Relaxed structures: Cu2GaAlTe4

In Cu2GaAlTe4, one Al atom in 4 was replaced by Ge or Sn. All runs used one cell of 32 atoms, in which the atoms and the lattice relaxed.

Ge substituting for Al in Cu2GaAlTe4 (I-4), 1 in 4, relaxed in r2SCAN:
{"group": "I-4", "cell": {"a": 8.563, "c": 24.093}, "sites": [["Al", "2a", 0, 0, 0], ["Al", "2c", 0, 0.5, 0.25], ["Al", "2d", 0, 0.5, 0.75], ["Cu", "4e", 0, 0, 0.2521], ["Cu", "4f", 0, 0.5, 0.501], ["Cu", "8g", 0.2487, 0.7504, 0.1256], ["Ga", "8g", 0.246, 0.2496, 0.1256], ["Ge", "2b", 0, 0, 0.5], ["Te", "8g", 0.0038, 0.7533, 0.6869], ["Te", "8g", 0.0046, 0.2534, 0.9374], ["Te", "8g", 0.0056, 0.2662, 0.4355], ["Te", "8g", 0.0063, 0.7571, 0.1893]]}

Ge substituting for Al in Cu2GaAlTe4 (I-4), 1 in 4, relaxed in PBEsol:
{"group": "I-4", "cell": {"a": 8.498, "c": 23.941}, "sites": [["Al", "2a", 0, 0, 0], ["Al", "2c", 0, 0.5, 0.25], ["Al", "2d", 0, 0.5, 0.75], ["Cu", "4e", 0, 0, 0.2519], ["Cu", "4f", 0, 0.5, 0.5014], ["Cu", "8g", 0.2488, 0.7505, 0.1256], ["Ga", "8g", 0.2464, 0.25, 0.1255], ["Ge", "2b", 0, 0, 0.5], ["Te", "8g", 0.0057, 0.7555, 0.6869], ["Te", "8g", 0.0065, 0.2552, 0.9372], ["Te", "8g", 0.0076, 0.2676, 0.4358], ["Te", "8g", 0.0079, 0.7588, 0.1891]]}

Sn substituting for Al in Cu2GaAlTe4 (I-4), 1 in 4, relaxed in r2SCAN:
{"group": "I-4", "cell": {"a": 8.59, "c": 24.239}, "sites": [["Al", "2a", 0, 0, 0], ["Al", "2c", 0, 0.5, 0.25], ["Al", "2d", 0, 0.5, 0.75], ["Cu", "4e", 0, 0, 0.2545], ["Cu", "4f", 0, 0.5, 0.5019], ["Cu", "8g", 0.2458, 0.2459, 0.8731], ["Ga", "8g", 0.2434, 0.2471, 0.1268], ["Sn", "2b", 0, 0, 0.5], ["Te", "8g", 0.0038, 0.7515, 0.6863], ["Te", "8g", 0.0046, 0.2529, 0.9374], ["Te", "8g", 0.0056, 0.2774, 0.4317], ["Te", "8g", 0.0061, 0.7601, 0.1912]]}

Sn substituting for Al in Cu2GaAlTe4 (I-4), 1 in 4, relaxed in PBEsol:
{"group": "I-4", "cell": {"a": 8.524, "c": 24.085}, "sites": [["Al", "2a", 0, 0, 0], ["Al", "2c", 0, 0.5, 0.25], ["Al", "2d", 0, 0.5, 0.75], ["Cu", "4e", 0, 0, 0.2544], ["Cu", "4f", 0, 0.5, 0.5025], ["Cu", "8g", 0.2457, 0.2458, 0.8731], ["Ga", "8g", 0.2438, 0.2476, 0.1267], ["Sn", "2b", 0, 0, 0.5], ["Te", "8g", 0.0058, 0.7535, 0.6862], ["Te", "8g", 0.0063, 0.2545, 0.9372], ["Te", "8g", 0.0076, 0.7617, 0.1911], ["Te", "8g", 0.0077, 0.2795, 0.432]]}
